Relaxed structures: Pd6In

In Pd6In, every In atom was replaced by Ga or Cd. Each began in the structure of Pd6In, and the atoms and the lattice relaxed within its symmetry.

Pd6In (R-3), unstable to distortion according to a learned potential, relaxed in HISS:
{"group": "R-3", "cell": {"a": 11.619, "c": 2.824}, "sites": [["In", "3a", 0, 0, 0], ["Pd", "18f", 0.0473, 0.8111, 0.6805]]}

Pd6Ga (R-3), unstable to distortion according to a learned potential, relaxed in PBEsol:
{"group": "R-3", "cell": {"a": 11.363, "c": 2.739}, "sites": [["Ga", "3a", 0, 0, 0], ["Pd", "18f", 0.0416, 0.8115, 0.7209]]}

Pd6Ga (R-3), unstable to distortion according to a learned potential, relaxed in HSE06:
{"group": "R-3", "cell": {"a": 11.398, "c": 2.796}, "sites": [["Ga", "3a", 0, 0, 0], ["Pd", "18f", 0.0414, 0.8126, 0.7196]]}

Pd6Ga (R-3), unstable to distortion according to a learned potential, relaxed in HISS:
{"group": "R-3", "cell": {"a": 11.364, "c": 2.808}, "sites": [["Ga", "3a", 0, 0, 0], ["Pd", "18f", 0.0409, 0.8128, 0.7205]]}

Pd6Cd (R-3), unstable to distortion according to a learned potential, relaxed in PBEsol:
{"group": "R-3", "cell": {"a": 11.65, "c": 2.714}, "sites": [["Cd", "3a", 0, 0, 0], ["Pd", "18f", 0.0527, 0.8101, 0.6349]]}

Pd6Cd (R-3), unstable to distortion according to a learned potential, relaxed in HSE06:
{"group": "R-3", "cell": {"a": 11.778, "c": 2.73}, "sites": [["Cd", "3a", 0, 0, 0], ["Pd", "18f", 0.0519, 0.8107, 0.6447]]}

Pd6Cd (R-3), unstable to distortion according to a learned potential, relaxed in HISS:
{"group": "R-3", "cell": {"a": 11.785, "c": 2.721}, "sites": [["Cd", "3a", 0, 0, 0], ["Pd", "18f", 0.0513, 0.8108, 0.6494]]}

Pd6Cd (R-3), held on the lattice of Pd6In, relaxed in r2SCAN:
{"group": "R-3", "cell": {"a": 11.669, "c": 2.796}, "sites": [["Cd", "3a", 0, 0, 0], ["Pd", "18f", 0.0528, 0.8105, 0.6374]]}

Pd6Cd (R-3), held on the lattice of Pd6In, relaxed in PBEsol:
{"group": "R-3", "cell": {"a": 11.598, "c": 2.761}, "sites": [["Cd", "3a", 0, 0, 0], ["Pd", "18f", 0.0531, 0.8101, 0.6332]]}

Pd6Cd (R-3), held on the lattice of Pd6In, relaxed in HSE06:
{"group": "R-3", "cell": {"a": 11.644, "c": 2.816}, "sites": [["Cd", "3a", 0, 0, 0], ["Pd", "18f", 0.0528, 0.811, 0.644]]}

Pd6Cd (R-3), held on the lattice of Pd6In, relaxed in HISS:
{"group": "R-3", "cell": {"a": 11.62, "c": 2.824}, "sites": [["Cd", "3a", 0, 0, 0], ["Pd", "18f", 0.0525, 0.8116, 0.6502]]}
